Relaxed structures: Zr2TiNbN4

One point defect at a time was put into Zr2TiNbN4: N vacancy (7-fold site); Zr-on-Nb antisite. The perfect cell has 72 atoms. Its lattice was held, and the atoms relaxed.

Zr2TiNbN4 (P-6m2), relaxed in r2SCAN:
{"group": "P-6m2", "cell": {"a": 3.066, "c": 10.852}, "sites": [["N", "2g", 0, 0, 0.1159], ["N", "2g", 0, 0, 0.3776], ["Nb", "1f", "2/3", "1/3", 0.5], ["Ti", "1e", "2/3", "1/3", 0], ["Zr", "2h", "1/3", "2/3", 0.2429]]}

Zr2TiNbN4 (P-6m2), relaxed in r2SCAN+D3(BJ):
{"group": "P-6m2", "cell": {"a": 3.054, "c": 10.814}, "sites": [["N", "2g", 0, 0, 0.1158], ["N", "2g", 0, 0, 0.3775], ["Nb", "1f", "2/3", "1/3", 0.5], ["Ti", "1e", "2/3", "1/3", 0], ["Zr", "2h", "1/3", "2/3", 0.2428]]}

A neutral N vacancy (7-fold site) in Zr2TiNbN4 (P-6m2), 72-atom cell, relaxed in r2SCAN:
{"group": "P3m1", "cell": {"a": 9.197, "c": 10.852}, "sites": [["N", "1a", 0, 0, 0.1013], ["N", "1a", 0, 0, 0.3772], ["N", "1a", 0, 0, 0.6228], ["N", "1b", "1/3", "2/3", 0.1154], ["N", "1b", "1/3", "2/3", 0.3771], ["N", "1b", "1/3", "2/3", 0.6217], ["N", "1b", "1/3", "2/3", 0.884], ["N", "1c", "2/3", "1/3", 0.1172], ["N", "1c", "2/3", "1/3", 0.378], ["N", "1c", "2/3", "1/3", 0.6231], ["N", "1c", "2/3", "1/3", 0.8848], ["N", "6e", 0.0005, 0.3344, 0.8845], ["N", "6e", 0.3329, 0.0004, 0.3774], ["N", "6e", 0.3335, 0.0006, 0.6225], ["N", "6e", 0.334, 0.0005, 0.1165], ["Nb", "3d", 0.2218, 0.1109, 0.5005], ["Nb", "3d", 0.2221, 0.4442, 0.4992], ["Nb", "3d", 0.556, 0.112, 0.5004], ["Ti", "3d", 0.2219, 0.4438, 0.9982], ["Ti", "3d", 0.2309, 0.1154, 0.0047], ["Ti", "3d", 0.5553, 0.1107, 0.9997], ["Zr", "3d", 0.1107, 0.2214, 0.2404], ["Zr", "3d", 0.111, 0.5555, 0.2431], ["Zr", "3d", 0.1117, 0.5558, 0.7568], ["Zr", "3d", 0.1124, 0.2248, 0.7575], ["Zr", "3d", 0.4429, 0.2214, 0.7583], ["Zr", "3d", 0.445, 0.2225, 0.2437]]}

A neutral N vacancy (7-fold site) in Zr2TiNbN4 (P-6m2), 72-atom cell, relaxed in PBEsol:
{"group": "P3m1", "cell": {"a": 9.142, "c": 10.748}, "sites": [["N", "1a", 0, 0, 0.102], ["N", "1a", 0, 0, 0.3777], ["N", "1a", 0, 0, 0.6231], ["N", "1b", "1/3", "2/3", 0.1155], ["N", "1b", "1/3", "2/3", 0.3775], ["N", "1b", "1/3", "2/3", 0.6214], ["N", "1b", "1/3", "2/3", 0.8839], ["N", "1c", "2/3", "1/3", 0.117], ["N", "1c", "2/3", "1/3", 0.3783], ["N", "1c", "2/3", "1/3", 0.6227], ["N", "1c", "2/3", "1/3", 0.8847], ["N", "6e", 0.0004, 0.3337, 0.8844], ["N", "6e", 0.3329, 0.0004, 0.3777], ["N", "6e", 0.3334, 0.0004, 0.6221], ["N", "6e", 0.3342, 0.0005, 0.1165], ["Nb", "3d", 0.2218, 0.1109, 0.5007], ["Nb", "3d", 0.2221, 0.4443, 0.4991], ["Nb", "3d", 0.5559, 0.1118, 0.5004], ["Ti", "3d", 0.2218, 0.4436, 0.9985], ["Ti", "3d", 0.2308, 0.1154, 0.0049], ["Ti", "3d", 0.5553, 0.1106, 0.9996], ["Zr", "3d", 0.1106, 0.2212, 0.2406], ["Zr", "3d", 0.111, 0.5555, 0.2432], ["Zr", "3d", 0.1115, 0.5557, 0.7569], ["Zr", "3d", 0.1125, 0.2249, 0.7567], ["Zr", "3d", 0.4432, 0.2216, 0.7581], ["Zr", "3d", 0.445, 0.2225, 0.2438]]}

A neutral N vacancy (7-fold site) in Zr2TiNbN4 (P-6m2), 72-atom cell, relaxed in r2SCAN+D3(BJ):
{"group": "P3m1", "cell": {"a": 9.161, "c": 10.814}, "sites": [["N", "1a", 0, 0, 0.117], ["N", "1a", 0, 0, 0.3779], ["N", "1a", 0, 0, 0.6231], ["N", "1a", 0, 0, 0.8848], ["N", "1b", "1/3", "2/3", 0.1013], ["N", "1b", "1/3", "2/3", 0.3771], ["N", "1b", "1/3", "2/3", 0.623], ["N", "1c", "2/3", "1/3", 0.1154], ["N", "1c", "2/3", "1/3", 0.3771], ["N", "1c", "2/3", "1/3", 0.6218], ["N", "1c", "2/3", "1/3", 0.8842], ["N", "6e", 0.0005, 0.3333, 0.6226], ["N", "6e", 0.0008, 0.3337, 0.3773], ["N", "6e", 0.3329, 0.0002, 0.1163], ["N", "6e", 0.3337, 0.001, 0.8846], ["Nb", "3d", 0.2214, 0.1107, 0.5004], ["Nb", "3d", 0.2225, 0.4449, 0.5005], ["Nb", "3d", 0.5554, 0.1109, 0.4992], ["Ti", "3d", 0.2181, 0.4361, 0.0042], ["Ti", "3d", 0.2227, 0.1113, 0.9998], ["Ti", "3d", 0.5552, 0.1104, 0.9984], ["Zr", "3d", 0.1089, 0.5544, 0.7577], ["Zr", "3d", 0.1109, 0.2218, 0.2436], ["Zr", "3d", 0.1119, 0.2238, 0.7583], ["Zr", "3d", 0.112, 0.556, 0.2404], ["Zr", "3d", 0.4444, 0.2222, 0.2431], ["Zr", "3d", 0.4449, 0.2225, 0.7569]]}

A neutral Zr-on-Nb antisite in Zr2TiNbN4 (P-6m2), 72-atom cell, relaxed in r2SCAN:
{"group": "P-6m2", "cell": {"a": 9.197, "c": 10.852}, "sites": [["N", "6n", 0.1108, 0.2216, 0.1161], ["N", "6n", 0.1109, 0.5555, 0.1157], ["N", "6n", 0.1116, 0.5558, 0.3772], ["N", "6n", 0.1135, 0.227, 0.3758], ["N", "6n", 0.4444, 0.2222, 0.116], ["N", "6n", 0.4454, 0.2227, 0.3775], ["Nb", "1d", "1/3", "2/3", 0.5], ["Nb", "1f", "2/3", "1/3", 0.5], ["Nb", "6m", 0.0004, 0.3356, 0.5], ["Ti", "1a", 0, 0, 0], ["Ti", "1c", "1/3", "2/3", 0], ["Ti", "1e", "2/3", "1/3", 0], ["Ti", "6l", 0.3336, 0.0003, 0], ["Zr", "1b", 0, 0, 0.5], ["Zr", "6n", 0.2221, 0.4442, 0.2427], ["Zr", "6n", 0.2231, 0.1115, 0.2434], ["Zr", "6n", 0.5554, 0.1109, 0.2431]]}

A neutral Zr-on-Nb antisite in Zr2TiNbN4 (P-6m2), 72-atom cell, relaxed in PBEsol:
{"group": "P-6m2", "cell": {"a": 9.142, "c": 10.748}, "sites": [["N", "6n", 0.1108, 0.5554, 0.1157], ["N", "6n", 0.1109, 0.2217, 0.1161], ["N", "6n", 0.1116, 0.5558, 0.3775], ["N", "6n", 0.1136, 0.2272, 0.3761], ["N", "6n", 0.4444, 0.2222, 0.1161], ["N", "6n", 0.4452, 0.2226, 0.3778], ["Nb", "1d", "1/3", "2/3", 0.5], ["Nb", "1f", "2/3", "1/3", 0.5], ["Nb", "6m", 0.0005, 0.3354, 0.5], ["Ti", "1a", 0, 0, 0], ["Ti", "1c", "1/3", "2/3", 0], ["Ti", "1e", "2/3", "1/3", 0], ["Ti", "6l", 0.3335, 0.0003, 0], ["Zr", "1b", 0, 0, 0.5], ["Zr", "6n", 0.2223, 0.4446, 0.2427], ["Zr", "6n", 0.2228, 0.1114, 0.2435], ["Zr", "6n", 0.5555, 0.111, 0.2433]]}

A neutral Zr-on-Nb antisite in Zr2TiNbN4 (P-6m2), 72-atom cell, relaxed in r2SCAN+D3(BJ):
{"group": "P-6m2", "cell": {"a": 9.161, "c": 10.814}, "sites": [["N", "6n", 0.1108, 0.2217, 0.116], ["N", "6n", 0.1109, 0.5555, 0.1156], ["N", "6n", 0.1116, 0.5558, 0.3771], ["N", "6n", 0.1135, 0.227, 0.3757], ["N", "6n", 0.4444, 0.2222, 0.1159], ["N", "6n", 0.4454, 0.2227, 0.3774], ["Nb", "1d", "1/3", "2/3", 0.5], ["Nb", "1f", "2/3", "1/3", 0.5], ["Nb", "6m", 0.0004, 0.3355, 0.5], ["Ti", "1a", 0, 0, 0], ["Ti", "1c", "1/3", "2/3", 0], ["Ti", "1e", "2/3", "1/3", 0], ["Ti", "6l", 0.3335, 0.0003, 0], ["Zr", "1b", 0, 0, 0.5], ["Zr", "6n", 0.2221, 0.4443, 0.2426], ["Zr", "6n", 0.223, 0.1115, 0.2434], ["Zr", "6n", 0.5554, 0.1109, 0.2431]]}
